RbTlV2O6 (Pm)

The starting structure is that of KNaNb2O6 (Pm), with Nb replaced by V, K replaced by Rb, and Na replaced by Tl.

VASP relaxed the atoms and the lattice in PBE+U, with PBE PAW potentials (O, V_pv, Rb_sv, Tl_d), a 520 eV cutoff, Gaussian smearing of 0.05 eV, U = 3.25 eV on V d and 5×7×2 k-points along the computed cell's own vectors. r2SCAN was run once at that geometry, with no U, from the same starting spins. The spins are collinear and spin–orbit coupling is left out, so no moment has an orbital part. An atom's moment is the part within a sphere round it, so the atoms' moments needn't add up to the cell's.

Computing times, on virtual CPUs of a shared Intel Xeon server
Method | k-points | Work | Runs | Total CPU time
PBE+U (VASP) | 5×7×2 | 1 cell of 10 atoms, relaxed | 7 | 2.4 h
r2SCAN (VASP) | 5×7×2 | 1 cell of 10 atoms, fixed geometry | 1 | 21 min
A total includes any relaxation, mostly from another method's geometry, and further runs for band edges, spin states, other properties or references, whose cells and meshes can differ.

The atoms moved far, or the cell changed much in shape, as it relaxed. So its bonds may not be those of the starting structure. The PBE+U formation energy is against the pure elements, each relaxed by the same method but with no U on V. It includes the fitted corrections of Wang et al. (2021) that the Materials Project uses: −0.687 eV for each O and −1.700 eV for each V. In a test on known compounds, such values lay typically 0.05 eV per atom from measured enthalpies, and over 0.18 in one case of ten. It doesn't show whether the crystal is stable against other compounds.

The crystal is monoclinic (Pm). Its 10-atom cell in extended XYZ format, in Å:
10
Lattice="4.972 0 -0.0456 0 3.3326 0 -0.1587 0 9.9459" pbc="T T T"
O 4.523 1.666 5.257
O 4.649 1.666 0.326
O 4.838 0 8.029
O 4.877 0 2.99
O 1.793 0 4.957
O 1.939 0 -0.016
V 0.109 0 9.732
V 0.137 0 4.705
Rb 2.439 1.666 7.348
Tl 2.614 1.666 2.345

Spin moments in μB, in the same order of atoms:
PBE+U: 0.00 0.00 0.00 0.00 0.00 0.00 0.00 0.00 0.00 0.00
r2SCAN: 0.00 0.00 0.00 0.00 0.00 0.00 0.00 0.00 0.00 0.00

Property | Method and value
Net spin moment of the 10-atom cell | PBE+U gives 0.00 μB, r2SCAN gives 0.00 μB
Formation energy | PBE+U gives −2.153 eV/atom
Volume | PBE+U gives 16.48 Å³ per atom

In PBE+U the state given has no atom with a moment of 0.1 μB or more, and a gap at the computed k-points. Its spins started with sizes of 3 μB on V. The crystal was first relaxed from a start with parallel spins, and two other patterns of signs were then tried at that geometry. Both ended with much the same moments as the first. An order that wasn't tried may lie lower. The relaxation kept the symmetry of the atoms and their starting spins. Any distortions of under 0.02 Å were then averaged out.